Relaxed structures from a DFT study of interstitial Pd in Ga2O3 (C2/m)

They can include metastable forms and reference structures, such as a clean host or a free molecule. Learned potentials proposed many of the starting structures, and made any amorphous part.

A periodic cell (Ga32O48Pd, charge +2), relaxed in r2SCAN:
81
Lattice="7.5168 1.5199 -5.6385 -6.1282 7.5993 -0.0024 4.7396 7.5993 5.6432" pbc="T T T"
O 3.46 6.144 -5.277
Ga 5.337 6.017 -4.725
Ga 5.238 3.044 -4.615
O 7.122 3.055 -4.384
O 1.02 7.48 -4.375
Ga 1.859 9.062 -4.241
Ga 2.113 6.044 -3.989
O 4.95 1.51 -3.472
O 4.898 4.62 -3.488
O 4.742 8.063 -3.297
Pd 3.749 9.897 -2.834
O 2.744 11.739 -2.368
O 2.104 9.008 -2.276
O 2.61 3.039 -2.199
O 2.549 6.068 -2.212
O 8.731 7.558 -2.189
Ga 5.354 4.619 -1.718
Ga -0.731 6.035 -1.706
Ga -0.709 9.115 -1.712
Ga 5.447 7.664 -1.614
O 6.437 6.107 -1.483
O 0.277 4.537 -1.356
O 0.192 10.693 -1.425
Ga 5.648 10.717 -1.43
O 0.209 7.562 -1.348
O 6.508 9.123 -1.286
O 6.484 12.3 -1.3
Ga 2.203 1.522 -1.069
Ga 2.189 4.547 -1.06
Ga 8.392 9.132 -1.057
Ga 8.296 6.152 -0.959
Ga 2.121 7.524 -1.02
Ga 2.009 10.639 -0.921
O 4.082 4.605 -0.372
O 4.052 7.633 -0.384
O -2.018 9.127 -0.354
O 10.221 9.111 -0.375
O 4.045 13.635 -0.4
O -2.011 6.063 -0.306
O 4.126 10.646 -0.304
O 2.028 6.052 0.337
O -4.14 7.612 0.265
O 2.002 9.131 0.317
O 8.148 10.667 0.345
O 1.995 12.195 0.273
O 2.058 3.024 0.352
O 8.153 7.609 0.365
Ga -2.032 7.621 0.887
Ga 3.923 6.111 1.027
Ga 3.912 9.138 1.033
Ga -2.141 10.732 0.984
Ga 3.934 12.145 1.024
Ga 3.87 15.165 1.044
O 5.836 6.122 1.322
O -0.226 10.698 1.307
O -0.327 4.556 1.444
O -0.213 7.568 1.385
O 5.816 9.135 1.4
O 5.83 12.139 1.397
Ga 0.662 2.998 1.581
Ga 0.755 6.045 1.681
Ga 6.821 7.632 1.683
Ga 0.691 9.145 1.672
Ga 6.841 10.634 1.687
Ga 0.714 12.222 1.671
O 3.563 4.591 2.177
O 3.502 7.621 2.163
O -2.12 9.255 2.243
O 3.481 10.65 2.18
O 3.51 13.638 2.178
O 1.159 9.146 3.435
O 1.215 12.218 3.43
O 1.244 15.208 3.423
Ga 4.011 7.625 3.922
Ga 4.035 10.627 3.919
Ga -2.125 12.215 3.95
O 5.038 9.123 4.209
O -1.105 13.72 4.208
Ga 0.856 10.687 4.562
Ga 0.79 13.714 4.579
O 2.703 10.644 5.239

A periodic cell (Ga32O48Pd, charge +4), relaxed in r2SCAN:
81
Lattice="7.5168 1.5199 -5.6385 -6.1282 7.5993 -0.0024 4.7396 7.5993 5.6432" pbc="T T T"
O 3.427 6.081 -5.264
Ga 5.369 3.069 -4.653
Ga 5.314 6.062 -4.554
O 7.276 3.054 -4.35
O 1.115 7.561 -4.288
Ga 8.165 4.614 -3.954
Ga 2.07 6.034 -3.985
Ga 2.018 9.101 -3.908
O 5.092 1.511 -3.546
O 5.017 4.515 -3.403
O 4.94 7.567 -3.397
O 2.602 6.012 -2.225
O 8.643 7.645 -2.217
O 2.648 9.104 -2.195
O 2.595 12.194 -2.223
O 2.708 2.872 -2.149
Ga -2.019 9.11 -2.117
Ga 5.496 7.546 -1.663
Ga 5.518 10.657 -1.711
Ga 5.465 4.486 -1.617
Ga -0.66 6.13 -1.61
O 0.338 4.557 -1.42
O 6.441 6.025 -1.323
O 0.34 7.676 -1.331
O 6.384 9.105 -1.262
O 0.349 10.546 -1.343
O 6.415 12.2 -1.325
Ga 8.346 6.099 -1.063
Ga 2.28 7.538 -1.141
Ga 2.296 10.684 -1.133
Ga 2.231 4.567 -1.001
Ga 8.293 9.09 -0.964
Ga 1.851 1.515 -0.792
O 10.21 9.109 -0.381
O 4.143 10.635 -0.354
O 4.104 13.681 -0.353
O 4.092 4.535 -0.33
O -2.041 6.104 -0.338
O 4.132 7.594 -0.343
O -1.933 9.12 -0.276
Pd 0.014 9.122 0.01
O 2.054 6.104 0.349
O 1.954 9.12 0.292
O 2.013 3.047 0.365
O -4.127 7.607 0.374
O 8.193 7.571 0.376
O 8.187 10.651 0.407
O 2.057 12.14 0.356
Ga 4.288 9.128 0.816
Ga 3.914 6.075 1.02
Ga 3.89 12.189 1.039
Ga 3.974 15.148 1.007
Ga -2.276 7.557 1.151
Ga -2.262 10.701 1.158
O -0.297 4.616 1.344
O -0.322 10.567 1.347
O 5.804 6.085 1.443
O -0.331 7.697 1.358
O 5.961 9.089 1.504
O 5.783 12.096 1.463
Ga 0.679 6.155 1.634
Ga 0.677 12.113 1.628
Ga 6.899 7.518 1.684
Ga 6.885 10.661 1.695
Ga 2.026 9.127 2.135
O 3.542 4.629 2.243
O 3.43 7.769 2.17
O -2.628 9.136 2.214
O 3.424 10.489 2.184
O 3.58 13.682 2.252
O 1.171 12.157 3.412
O 1.325 15.348 3.48
O 1.043 9.13 3.566
Ga 3.994 7.577 3.967
Ga 3.981 10.723 3.98
Ga -2.058 12.204 4.002
O 4.917 9.15 4.166
O -1.032 13.743 4.203
Ga 0.861 13.65 4.624
Ga 0.78 10.69 4.66
O 2.688 10.669 5.289

A periodic cell (Ga32O48Pd), relaxed in r2SCAN:
81
Lattice="7.5168 1.5199 -5.6385 -6.1282 7.5993 -0.0024 4.7396 7.5993 5.6432" pbc="T T T"
O 3.419 6.083 -5.29
Ga 5.257 3.012 -4.614
Ga 5.266 6.084 -4.604
O 7.15 2.991 -4.351
O 1.088 7.613 -4.296
Ga 2.069 6.089 -3.999
Ga 2.097 9.136 -3.967
O 4.907 1.488 -3.474
O 4.976 4.552 -3.46
O 4.928 7.607 -3.452
Pd 3.773 11.375 -2.865
O 2.61 3.029 -2.256
O 8.208 4.623 -2.219
O 2.567 6.082 -2.235
O 8.7 7.569 -2.222
O 2.463 9.066 -2.167
Ga 5.478 4.55 -1.7
Ga -0.726 6.036 -1.699
Ga 5.36 7.606 -1.678
Ga -0.749 9.07 -1.713
Ga 5.567 10.608 -1.484
O 0.297 4.54 -1.427
O 0.253 7.56 -1.424
O 0.227 10.575 -1.365
O 6.352 6.117 -1.326
O 6.454 9.041 -1.303
O 6.472 12.188 -1.319
Ga 2.2 1.529 -1.072
Ga 2.225 4.555 -1.116
Ga 8.358 9.095 -1.074
Ga 8.264 6.115 -1.013
Ga 2.148 7.561 -1.026
Ga 2.105 10.577 -0.96
O 4.113 4.568 -0.408
O -2.056 6.067 -0.387
O 4.057 7.617 -0.351
O -2.049 9.121 -0.372
O 10.206 9.098 -0.386
O 4.064 13.648 -0.399
O 4.104 10.591 -0.255
O 1.995 3.077 0.221
O 2.058 6.05 0.313
O 8.147 10.632 0.336
O 2.029 12.149 0.339
O -4.077 7.614 0.365
O 8.169 7.591 0.351
O 1.994 9.098 0.377
Ga -2.125 10.694 0.932
Ga 3.964 6.113 0.994
Ga -2.142 7.54 0.974
Ga 3.911 12.137 1.039
Ga 3.93 15.178 1.016
Ga 3.887 9.114 1.083
O -0.346 4.611 1.284
O -0.229 7.528 1.269
O -0.246 10.693 1.32
O 5.859 6.111 1.382
O 5.814 9.126 1.399
O 5.817 12.162 1.375
Ga 0.54 3.046 1.458
Ga 0.759 6.044 1.64
Ga 6.817 10.644 1.647
Ga 6.842 7.63 1.667
Ga 0.615 9.108 1.66
Ga 0.727 12.197 1.676
O 3.646 4.614 2.135
O 3.544 7.588 2.203
O -2.039 9.01 2.188
O 3.502 10.639 2.223
O 3.544 13.663 2.17
O 1.124 9.105 3.42
O 1.198 12.173 3.44
O 1.18 15.199 3.44
Ga -2.114 12.125 3.93
Ga 4.045 7.574 3.968
Ga 4.033 10.62 3.963
O 5.034 9.102 4.237
O -1.104 13.649 4.258
Ga 0.848 10.645 4.575
Ga 0.793 13.682 4.595
O 2.699 10.627 5.27

A periodic cell (Ga32O48Pd, charge +1, atomic moments summing to 1 μB), relaxed in r2SCAN:
81
Lattice="7.5168 1.5199 -5.6385 -6.1282 7.5993 -0.0024 4.7396 7.5993 5.6432" pbc="T T T"
O 3.434 6.127 -5.288
Ga 5.249 3.065 -4.611
Ga 5.307 6.106 -4.61
O 7.142 3.079 -4.358
O 1.021 7.501 -4.374
Ga 1.862 9.081 -4.2
Ga 8.191 4.548 -4.009
Ga 2.098 6.053 -3.995
O 4.963 1.511 -3.475
O 4.889 4.601 -3.467
O 4.974 7.692 -3.452
Pd 3.75 9.889 -2.837
O 2.593 3.041 -2.196
O 2.537 6.081 -2.218
O 8.74 7.578 -2.208
O 2.068 9.045 -2.249
O 2.529 12.089 -2.223
Ga 5.368 4.611 -1.704
Ga -0.732 6.029 -1.706
Ga 5.437 7.628 -1.662
Ga -0.69 9.107 -1.711
Ga 5.641 10.698 -1.478
O 0.289 4.534 -1.377
O 6.421 6.096 -1.419
O 0.188 10.687 -1.391
O 0.207 7.547 -1.339
O 6.486 9.098 -1.315
O 6.48 12.279 -1.302
Ga 2.21 1.523 -1.057
Ga 2.19 4.556 -1.057
Ga 8.325 6.075 -1.063
Ga 8.379 9.112 -1.061
Ga 2.115 7.548 -1.021
Ga 2.028 10.67 -0.942
O 4.073 4.6 -0.371
O -2.036 6.072 -0.368
O 4.05 7.641 -0.409
O -2.024 9.12 -0.372
O 10.225 9.125 -0.378
O 4.068 13.653 -0.389
O 4.109 10.653 -0.344
O 2.037 6.061 0.333
O -4.123 7.606 0.306
O 8.155 7.596 0.338
O 2.008 9.143 0.333
O 8.142 10.652 0.347
O 2.021 12.187 0.333
O 2.06 3.017 0.375
Ga -2.045 7.592 0.901
Ga 3.92 6.104 1.023
Ga 3.905 9.139 1.021
Ga -2.136 10.712 0.983
Ga 3.919 12.155 1.03
Ga 3.864 15.165 1.021
O 5.822 6.124 1.344
O -0.227 10.713 1.3
O -0.307 4.564 1.386
O -0.205 7.575 1.352
O 5.814 9.137 1.377
O 5.822 12.14 1.388
Ga 0.743 6.051 1.667
Ga 6.83 7.63 1.655
Ga 0.674 9.154 1.672
Ga 6.834 10.637 1.687
Ga 0.716 12.227 1.67
O 3.572 4.58 2.184
O 3.519 7.62 2.159
O -2.085 9.216 2.211
O 3.521 10.642 2.192
O 3.516 13.651 2.18
O 1.146 9.146 3.44
O 1.207 12.203 3.427
O 1.206 15.216 3.415
Ga 4.017 7.622 3.92
Ga 4.023 10.626 3.957
Ga -2.113 12.207 3.957
O 5.04 9.12 4.232
O -1.097 13.72 4.217
Ga 0.86 10.69 4.588
Ga 0.807 13.702 4.573
O 2.697 10.66 5.273

A periodic cell (Ga32O48Pd, charge +3, atomic moments summing to 1 μB), relaxed in r2SCAN:
81
Lattice="7.5168 1.5199 -5.6385 -6.1282 7.5993 -0.0024 4.7396 7.5993 5.6432" pbc="T T T"
O 3.423 6.073 -5.268
Ga 5.359 3.069 -4.652
Ga 5.308 6.069 -4.559
O 7.26 3.056 -4.314
O 1.101 7.556 -4.279
Ga 2.076 6.039 -3.977
Ga 8.151 4.621 -3.932
Ga 2.006 9.095 -3.898
O 5.063 1.511 -3.553
O 5.009 4.521 -3.406
O 4.925 7.568 -3.406
O 2.702 2.893 -2.177
O 2.609 6.017 -2.222
O 8.65 7.638 -2.212
O 2.661 9.105 -2.199
O 2.606 12.19 -2.213
Ga -2.032 9.11 -2.104
Ga 5.51 7.538 -1.684
Ga 5.528 10.665 -1.721
Ga 5.47 4.474 -1.619
Ga -0.653 6.137 -1.617
O 0.341 4.565 -1.42
O 6.452 6.015 -1.338
O 0.36 7.656 -1.336
O 6.4 9.104 -1.304
O 0.368 10.558 -1.344
O 6.429 12.206 -1.341
Ga 8.351 6.09 -1.058
Ga 2.28 7.549 -1.13
Ga 2.294 10.674 -1.116
Ga 2.227 4.574 -1.003
Ga 8.303 9.088 -0.966
Ga 1.914 1.517 -0.729
O -2.046 6.098 -0.352
O 4.168 7.547 -0.362
O 10.223 9.11 -0.374
O 4.179 10.685 -0.369
O 4.107 13.688 -0.351
O 4.086 4.528 -0.337
O -2.162 9.117 -0.275
Pd 0.006 9.12 0.01
O 2.175 9.123 0.295
O 1.975 3.095 0.383
O 2.057 6.113 0.358
O -4.163 7.558 0.389
O 8.18 7.571 0.37
O 8.176 10.651 0.399
O 2.059 12.141 0.372
Ga 4.232 9.126 0.749
Ga 3.918 6.069 1.025
Ga 3.964 15.148 1.012
Ga -2.278 7.564 1.139
Ga -2.265 10.691 1.148
Ga 3.895 12.184 1.051
O -0.309 4.623 1.358
O 5.803 6.077 1.44
O -0.352 7.68 1.362
O -0.345 10.584 1.354
O 5.917 9.095 1.463
O 5.788 12.108 1.459
Ga 0.673 6.164 1.638
Ga 0.666 12.104 1.636
Ga 6.869 7.534 1.672
Ga 6.865 10.653 1.683
Ga 2.046 9.129 2.125
O 3.535 4.625 2.242
O 3.443 7.75 2.197
O -2.646 9.134 2.219
O 3.438 10.509 2.213
O 3.578 13.681 2.246
O 1.175 12.161 3.417
O 1.316 15.33 3.449
O 1.079 9.129 3.575
Ga 4.02 7.591 3.981
Ga 4.013 10.708 3.994
Ga -2.064 12.202 3.996
O 4.968 9.149 4.201
O -1.036 13.733 4.204
Ga 0.855 13.654 4.614
Ga 0.789 10.693 4.651
O 2.701 10.669 5.294

A periodic cell (Ga32O48Pd, charge +4), relaxed in r2SCAN:
81
Lattice="7.5168 1.5199 -5.6385 -6.1282 7.5993 -0.0024 4.7396 7.5993 5.6432" pbc="T T T"
Ga 5.246 3.016 -4.619
Ga 5.221 6.036 -4.574
O 7.146 3.059 -4.294
Ga 2.35 6.131 -4.098
O 1.045 7.491 -4.121
Ga 1.976 9.129 -3.981
O 4.93 1.455 -3.496
O 4.816 4.541 -3.446
O 4.655 7.526 -3.387
Ga 0.286 6.079 -2.637
O 2.443 12.178 -2.277
O 2.546 3.04 -2.227
O 2.302 6.09 -2.218
O 8.516 7.597 -2.183
O 2.521 9.128 -2.222
Ga 5.458 7.59 -1.754
Ga 5.449 4.477 -1.73
Ga -0.876 9.032 -1.699
Ga 5.382 10.652 -1.675
O 6.361 9.13 -1.416
O 0.213 10.522 -1.396
O 6.413 12.153 -1.378
O 0.251 4.662 -1.328
O 6.329 6.039 -1.315
O 0.235 7.511 -1.333
Ga 2.269 4.481 -1.052
Ga 8.242 6.05 -1.072
Ga 2.128 10.649 -1.116
Ga 2.142 1.526 -1.036
Ga 2.274 7.694 -1.029
Ga 8.245 9.146 -1.048
O 4.07 13.68 -0.483
O 4.103 4.595 -0.376
O 4.111 7.57 -0.361
O 10.206 9.101 -0.409
O 4.047 10.632 -0.383
O -2.123 9.139 -0.337
O -2.052 6.104 -0.177
Pd -0.111 6.101 0.072
O 8.208 13.672 0.189
O 1.867 6.097 0.3
O -4.212 7.607 0.341
O 8.12 7.615 0.279
O 8.096 10.632 0.333
O 1.999 12.115 0.253
O 2.004 3.111 0.35
O 2.007 9.069 0.372
Ga 4.383 6.086 0.813
Ga 3.87 12.153 0.884
Ga 3.858 15.199 0.877
Ga 3.894 9.158 1.04
Ga -2.232 10.615 1.015
Ga -2.435 7.602 1.134
O -0.412 4.644 1.367
O -0.478 7.531 1.363
O 5.79 9.107 1.39
O -0.35 10.657 1.397
O 6.036 6.08 1.5
O 5.814 12.299 1.508
Ga 0.607 3.085 1.592
Ga 0.576 9.055 1.603
Ga 6.944 7.679 1.692
Ga 6.758 10.671 1.651
Ga 0.814 12.079 1.661
O 3.499 13.669 2.04
Ga 2.137 6.101 2.137
O 3.511 4.744 2.164
O 3.512 7.445 2.192
O -2.658 9.173 2.212
O 3.577 10.688 2.16
O 1.142 9.063 3.357
O 1.268 12.109 3.413
O 1.242 15.251 3.459
Ga 4.101 7.635 4.016
Ga 3.925 10.709 3.951
Ga -2.013 12.18 3.975
O 5 9.203 4.204
O -1.042 13.701 4.28
Ga 0.82 10.583 4.511
Ga 0.905 13.677 4.467
O 2.664 10.6 5.285

A periodic cell (Ga32O48Pd, charge +3, atomic moments summing to 1 μB), relaxed in r2SCAN:
81
Lattice="7.5168 1.5199 -5.6385 -6.1282 7.5993 -0.0024 4.7396 7.5993 5.6432" pbc="T T T"
O 3.406 6.135 -5.241
Ga 5.287 3.114 -4.755
Ga 5.261 6.069 -4.589
O 7.16 2.95 -4.238
O 1.009 7.63 -4.232
Ga 2.03 6.136 -3.953
Ga 8.047 4.516 -3.919
O 5.024 1.507 -3.662
O 4.891 4.56 -3.457
Ga 3.528 9.187 -3.538
O 4.876 7.78 -3.411
O 4.803 10.542 -3.267
Ga 0.734 9.081 -3.045
O 2.511 6.123 -2.165
O 2.414 12.068 -2.152
O 2.674 2.936 -2.117
O 8.676 7.538 -2.137
O 2.425 9.105 -2.145
Ga -0.655 6.104 -1.759
Pd -1.623 9.129 -1.81
Ga 5.359 4.467 -1.683
Ga 5.445 7.571 -1.582
O 0.131 10.427 -1.553
O 0.202 7.742 -1.529
Ga 5.448 10.649 -1.504
O 0.314 4.567 -1.398
O 6.345 6.008 -1.378
O 6.42 9.104 -1.358
O 6.403 12.188 -1.367
Ga 2.207 4.565 -1.01
Ga 8.249 6.028 -1.022
Ga 8.31 9.111 -1.042
Ga 2.128 7.541 -0.888
Ga 2.096 10.663 -0.881
Ga 1.96 1.536 -0.8
O -1.965 6.075 -0.372
O 10.172 9.104 -0.414
O 4.055 13.6 -0.382
O 4.073 4.537 -0.318
O 4.06 7.617 -0.343
O 4.042 10.622 -0.308
O -2.174 9.139 0.008
O -4.152 7.555 0.314
O 1.923 3.066 0.444
O 2.029 6.048 0.371
O 8.119 7.571 0.35
O 2.002 9.124 0.356
O 8.125 10.658 0.361
O 1.951 12.139 0.385
Ga -1.807 7.517 0.849
Ga 3.89 15.09 0.877
Ga 3.948 6.092 1.061
Ga 3.931 9.12 1.081
Ga -2.267 10.683 1.149
Ga 3.908 12.136 1.064
O -0.376 4.587 1.435
O -0.102 7.578 1.416
O 5.834 9.144 1.434
O -0.34 10.652 1.428
O 5.828 12.161 1.432
O 5.831 6.136 1.45
Ga 0.789 5.991 1.74
Ga 6.855 7.64 1.715
Ga 0.743 9.187 1.725
Ga 6.842 10.658 1.719
Ga 0.651 12.189 1.73
O 3.506 4.588 2.237
O 3.507 7.6 2.192
O 3.483 10.64 2.199
O 3.489 13.662 2.163
O 1.166 9.149 3.487
O 1.17 12.207 3.488
O 1.337 15.372 3.502
Ga 3.981 10.694 3.947
Ga 3.999 7.603 3.962
Ga -2.095 12.195 3.991
O 4.943 9.155 4.246
O -1.083 13.713 4.24
Ga 0.772 10.671 4.616
Ga 0.803 13.698 4.648
O 2.677 10.696 5.277

A periodic cell (Ga64O96Pd, charge +2), relaxed in r2SCAN:
161
Lattice="0 -12.1589 0 10.8679 0 5.6456 -2.7772 -6.0795 11.2817" pbc="T T T"
Ga 0.481 -12.241 1.419
O -0.275 -7.654 1.436
O -0.278 -4.612 1.394
Ga 0.691 -9.191 1.604
Ga 0.724 -6.127 1.681
Ga 0.721 -3.1 1.674
O 3.553 -7.574 2.2
O 3.537 -4.504 2.181
O 4.004 -10.504 2.257
O 3.355 -1.044 2.347
Pd 2.367 -11.391 2.824
O 1.372 -9.575 3.304
O 0.732 -12.287 3.389
O 1.188 -3.063 3.443
O 1.204 -6.135 3.459
Ga 4.02 -7.538 3.969
Ga 4.015 -4.51 3.96
Ga 4.046 -1.445 4.04
Ga 4.26 -10.555 4.226
O 5.018 -6.025 4.249
O 5.012 -2.982 4.203
O 5.102 -8.978 4.348
O 5.114 -12.148 4.362
Ga 0.737 -13.764 4.641
Ga 7.006 -12.158 4.598
Ga 7.006 -9.057 4.593
Ga 6.938 -6.052 4.604
Ga 0.821 -4.575 4.595
Ga 6.932 -3.038 4.602
Ga 0.792 -7.537 4.717
Ga 0.628 -10.658 4.759
O 2.654 -13.641 5.278
O 8.841 -12.169 5.286
O 8.843 -9.102 5.289
O 2.676 -7.636 5.27
O 8.847 -6.078 5.302
O 2.697 -4.557 5.284
O 8.812 -3.071 5.292
O 2.75 -10.635 5.372
O 0.616 -12.153 6.006
O 6.766 -10.628 6.003
O 0.617 -9.107 5.964
O 6.795 -7.567 5.998
O 0.65 -6.068 6.018
O 6.76 -4.56 5.987
O 0.636 -3.054 6.008
O 6.764 -1.536 6
Ga 2.534 -12.153 6.711
Ga 8.601 -10.64 6.692
Ga 2.565 -9.133 6.704
Ga 8.674 -7.599 6.688
Ga 2.553 -6.073 6.699
Ga 8.669 -4.585 6.686
Ga 2.53 -3.036 6.686
Ga 8.602 -1.581 6.696
O 10.493 -10.649 6.929
O 10.507 -1.659 6.942
O -1.695 -13.683 7.042
O -1.681 -10.629 7.023
O -1.678 -7.585 6.998
O 4.444 -6.095 7.01
O -1.695 -4.555 7.019
O 4.436 -3.037 6.984
O 4.441 -12.156 7.055
O 4.46 -9.129 7.051
Ga -0.702 -15.2 7.318
Ga 5.436 -13.683 7.317
Ga -0.719 -12.162 7.335
Ga 5.463 -10.648 7.346
Ga -0.71 -9.105 7.33
Ga 5.469 -7.604 7.303
Ga -0.7 -6.063 7.316
Ga 5.433 -4.561 7.297
O 2.159 -13.677 7.841
O 8.314 -12.193 7.836
O 8.265 -9.113 7.838
O 2.165 -7.612 7.832
O 2.172 -4.558 7.835
O 2.126 -10.633 7.859
O 8.314 -6.099 7.854
O 8.271 -3.094 7.855
O -0.197 -15.2 9.084
O 5.932 -13.682 9.081
O -0.211 -12.161 9.089
O 5.943 -10.643 9.108
O -0.203 -9.106 9.093
O 5.916 -7.606 9.082
O -0.164 -6.085 9.064
O 5.902 -4.563 9.069
Ga 2.664 -13.678 9.606
Ga 8.744 -12.2 9.616
Ga 2.664 -10.656 9.605
Ga 8.713 -9.114 9.609
Ga 2.671 -7.613 9.595
Ga 8.797 -6.111 9.619
Ga 2.68 -4.557 9.589
Ga 8.742 -3.1 9.623
O 3.656 -15.195 9.882
O 3.657 -12.164 9.905
O 9.681 -10.636 9.916
O 3.638 -9.133 9.928
O 9.821 -7.649 9.869
O 3.642 -6.089 9.902
O 9.79 -4.592 9.914
O 9.705 -13.736 9.957
Ga -0.572 -16.724 10.213
Ga 5.56 -15.201 10.236
Ga -0.569 -13.683 10.238
Ga -0.592 -10.646 10.223
Ga 5.554 -9.119 10.248
Ga -0.603 -7.584 10.221
Ga 5.567 -6.08 10.229
Ga 5.564 -12.166 10.251
O 1.346 -16.724 10.919
O 7.432 -15.215 10.941
O 1.325 -13.664 10.916
O 1.312 -10.653 10.902
O 7.434 -9.11 10.948
O 7.46 -6.093 10.92
O 7.44 -12.155 10.951
O 1.345 -7.61 10.963
O -0.694 -15.236 11.647
O 5.398 -13.662 11.629
O -0.735 -12.161 11.639
O 5.394 -7.608 11.623
O -0.787 -6.082 11.552
O 5.389 -4.564 11.62
O 5.369 -10.625 11.651
O -0.712 -9.082 11.655
Ga 1.173 -9.189 12.199
Ga 1.331 -6.057 12.169
Ga 1.225 -15.111 12.283
Ga 7.269 -13.676 12.334
Ga 1.141 -12.145 12.329
Ga 7.262 -10.637 12.342
Ga 7.275 -7.598 12.323
Ga 7.266 -4.552 12.32
O 3.125 -15.14 12.612
O 3.04 -12.125 12.656
O 3.008 -9.068 12.701
O 3.146 -6.081 12.656
Ga 4.088 -13.618 12.948
Ga 4.085 -16.677 12.954
Ga 4.033 -10.607 12.952
Ga 4.115 -7.602 12.962
O 6.897 -15.195 13.489
O 6.927 -12.155 13.502
O 6.914 -9.112 13.489
O 6.885 -6.075 13.463
O 4.515 -16.684 14.736
O 4.559 -13.623 14.716
O 4.516 -10.617 14.717
O 4.564 -7.604 14.732
Ga 7.367 -6.07 15.225
Ga 7.394 -15.195 15.253
Ga 7.396 -12.157 15.273
Ga 7.361 -9.114 15.268
O 8.389 -16.721 15.515
O 8.37 -7.589 15.521
O 8.393 -13.682 15.585
O 8.385 -10.623 15.56

A periodic cell (Ga64O96Pd, charge +4), relaxed in r2SCAN:
161
Lattice="0 -12.1589 0 10.8679 0 5.6456 -2.7772 -6.0795 11.2817" pbc="T T T"
O -0.285 -10.637 1.293
O -0.297 -7.581 1.345
O -0.296 -1.535 1.343
O -0.3 -4.557 1.376
Ga 0.626 -12.17 1.734
Ga 0.629 -9.104 1.732
Ga 0.705 -6.068 1.665
Ga 0.708 -3.045 1.665
O 3.479 -10.634 2.223
O 3.531 -7.556 2.237
O 3.561 -4.557 2.199
O 3.531 -1.557 2.235
O 1.151 -6.088 3.442
O 1.147 -3.034 3.443
O 1.179 -12.153 3.465
O 1.178 -9.128 3.463
Ga 4.001 -10.636 4
Ga 4.037 -7.579 4.007
Ga 4.072 -4.557 3.958
Ga 4.038 -1.536 4.005
O 4.998 -12.158 4.256
O 4.999 -9.115 4.256
O 5.057 -6.078 4.26
O 5.057 -3.035 4.259
Ga 0.822 -13.674 4.608
Ga 0.812 -10.641 4.641
Ga 0.823 -7.609 4.605
Ga 6.966 -6.075 4.553
Ga 0.844 -4.561 4.588
Ga 6.966 -3.036 4.552
Ga 6.871 -12.187 4.662
Ga 6.871 -9.087 4.661
O 2.705 -13.673 5.305
O 8.799 -12.165 5.289
O 2.679 -10.642 5.323
O 8.797 -9.11 5.292
O 2.704 -7.61 5.306
O 8.849 -6.096 5.259
O 2.731 -4.56 5.251
O 8.848 -3.016 5.258
O 0.632 -12.184 6.028
O 6.749 -10.639 6.035
O 0.632 -9.103 6.026
O 6.776 -7.589 5.98
O 0.682 -6.089 5.994
O 6.801 -4.557 5.963
O 0.68 -3.035 5.997
O 6.776 -1.527 5.981
Ga 2.608 -6.112 6.625
Ga 8.669 -4.559 6.644
Ga 2.608 -3.013 6.624
Ga 2.515 -12.164 6.734
Ga 8.636 -10.638 6.698
Ga 2.514 -9.123 6.733
Ga 8.658 -7.59 6.68
Ga 8.658 -1.526 6.678
O 4.423 -12.164 7.026
O -1.709 -10.643 7.026
O 4.423 -9.121 7.025
O 4.481 -6.084 7.03
O 4.481 -3.041 7.03
O -1.726 -13.726 7.088
O -1.721 -7.561 7.084
O -1.543 -4.565 7.127
Ga -0.608 -15.149 7.298
Ga 5.442 -13.664 7.28
Ga -0.719 -12.166 7.309
Ga 5.408 -10.642 7.327
Ga -0.717 -9.122 7.309
Ga 5.443 -7.62 7.278
Ga -0.605 -6.139 7.297
Ga 5.479 -4.563 7.286
O 2.27 -4.563 7.722
O 8.333 -12.166 7.843
O 8.33 -9.111 7.844
O 8.303 -6.071 7.823
O 8.303 -3.047 7.821
O 2.186 -13.734 7.884
O 2.155 -10.643 7.878
O 2.18 -7.552 7.882
O 5.951 -13.64 9.049
O 5.951 -7.644 9.048
O -0.095 -15.358 9.12
O -0.213 -12.189 9.075
O 5.919 -10.643 9.086
O -0.212 -9.093 9.074
O -0.093 -5.923 9.118
O 6.002 -4.566 9.062
Ga 1.297 -4.56 9.16
Ga 8.773 -12.154 9.621
Ga 2.669 -10.643 9.634
Ga 8.776 -9.131 9.62
Ga 8.851 -6.096 9.554
Ga 8.855 -3.03 9.551
Ga 2.669 -13.732 9.659
Ga 2.669 -7.552 9.656
O 9.777 -13.665 9.943
O 3.646 -12.187 9.922
O 9.78 -10.643 9.91
O 3.646 -9.097 9.919
O 9.778 -7.618 9.941
O 3.686 -15.278 9.951
O 3.683 -6.004 9.952
O 9.765 -4.563 9.993
Ga 5.629 -15.156 10.112
Ga 5.624 -6.132 10.113
Ga 5.547 -12.144 10.238
Ga -0.551 -10.64 10.226
Ga 5.548 -9.14 10.237
Ga -0.556 -13.641 10.287
Ga -0.552 -7.636 10.281
Ga -0.959 -16.717 10.492
O 7.493 -15.214 10.908
O 1.298 -13.726 10.947
O 7.441 -12.167 10.934
O 1.318 -10.64 10.925
O 7.443 -9.117 10.933
O 1.298 -7.552 10.944
O 7.494 -6.074 10.913
O 1.405 -16.718 11.004
Pd 3.345 -4.56 11.281
O 5.406 -13.726 11.622
O -0.739 -12.163 11.634
O 5.386 -10.639 11.643
O -0.738 -9.111 11.634
O 5.405 -7.554 11.62
O 5.294 -4.561 11.562
O -0.792 -15.205 11.654
O -0.791 -6.064 11.658
Ga 7.656 -4.561 12.075
Ga 7.254 -13.642 12.286
Ga 1.155 -12.139 12.33
Ga 7.254 -10.639 12.342
Ga 1.156 -9.134 12.329
Ga 7.259 -7.639 12.28
Ga 1.081 -15.148 12.453
Ga 1.076 -6.121 12.453
O 3.023 -15.274 12.614
O 3.057 -12.182 12.648
O 3.057 -9.092 12.645
O 3.021 -6.001 12.615
Ga 4.035 -13.726 12.912
Ga 4.035 -10.636 12.933
Ga 4.035 -7.549 12.908
Ga 5.4 -16.721 13.406
O 6.791 -15.356 13.448
O 6.793 -5.921 13.447
O 6.915 -12.185 13.493
O 6.916 -9.091 13.492
O 4.523 -13.726 14.685
O 4.548 -10.636 14.689
O 4.517 -7.545 14.683
O 4.43 -16.716 14.846
Ga 7.304 -15.139 15.267
Ga 7.421 -12.157 15.258
Ga 7.422 -9.113 15.258
Ga 7.309 -6.131 15.267
O 8.241 -16.714 15.44
O 8.423 -13.719 15.483
O 8.413 -10.636 15.541
O 8.428 -7.552 15.48
